GaAl4P5 (I-4)

The starting structure is that of AlP (F-43m), with 1/5 of the Al replaced by Ga in one ordered arrangement.

Structure relaxed by PBE in the program VASP. Also run on that structure: the hybrid HSE06@PBE (GPAW) and r2SCAN (GPAW). Relaxed separately: the machine-learned potential SevenNet-0.

Computing times, on virtual CPUs of a shared server
Method | k-points | One run
PBE (VASP) | 6×6×6 | not given
r2SCAN (GPAW) | 6×6×6 | 2.6 min on 2 CPUs
HSE06@PBE (GPAW) | 3×3×3 | 60 s on 2 CPUs
SevenNet-0 | n/a | under 1 s on 1 CPU
One run is the wall time to compute the 10-atom cell from scratch, at fixed geometry with those k-points, plus any analysis of its bands, orbitals and charges, which differs between methods.

The HSE06@PBE k-mesh misses a band edge, which was reached by a step of 0.35 eV along the PBE bands. The formation energy's elemental references include orthorhombic P.

The crystal is tetragonal (I-4). Its primitive cell in extended XYZ format, in Å:
10
Lattice="-4.3528 4.3528 2.7529 4.3528 -4.3528 2.7529 4.3528 4.3528 -2.7529" pbc="T T T"
Al 5.223 1.741 0.001
Al -0.87 2.612 2.753
Al 2.612 0.87 2.752
Al 1.741 3.483 -0.001
P 3.48 2.608 -1.373
P 2.608 5.226 1.373
P 1.745 -0.873 4.126
P 0.873 1.745 1.379
P 4.353 0 1.376
Ga 0 0 0

Al has 4 P at 2.38 Å; Ga has 4 P at 2.39 Å.

Band gap (eV): PBE gives 1.65, HSE06@PBE gives 2.36, r2SCAN gives 1.97
Formation energy (eV/atom): PBE gives −0.588, SevenNet-0 gives −0.609
Volume per atom (Å³): PBE gives 20.86, SevenNet-0 gives 20.87
Bulk modulus (GPa): PBE gives 82, SevenNet-0 gives 82
Harmonic-mean hole mass (m_e): PBE gives 0.32, r2SCAN gives 0.34
Shear modulus (GPa): PBE gives 48, SevenNet-0 gives 30
Highest TO phonon at Γ (cm⁻¹): PBE gives 427, SevenNet-0 gives 393

In PBE the gap is indirect; the valence edge is mainly P p; the conduction edge is mainly P s and Al p.

At 0 K, PBE finds no imaginary vibration at the zone centre.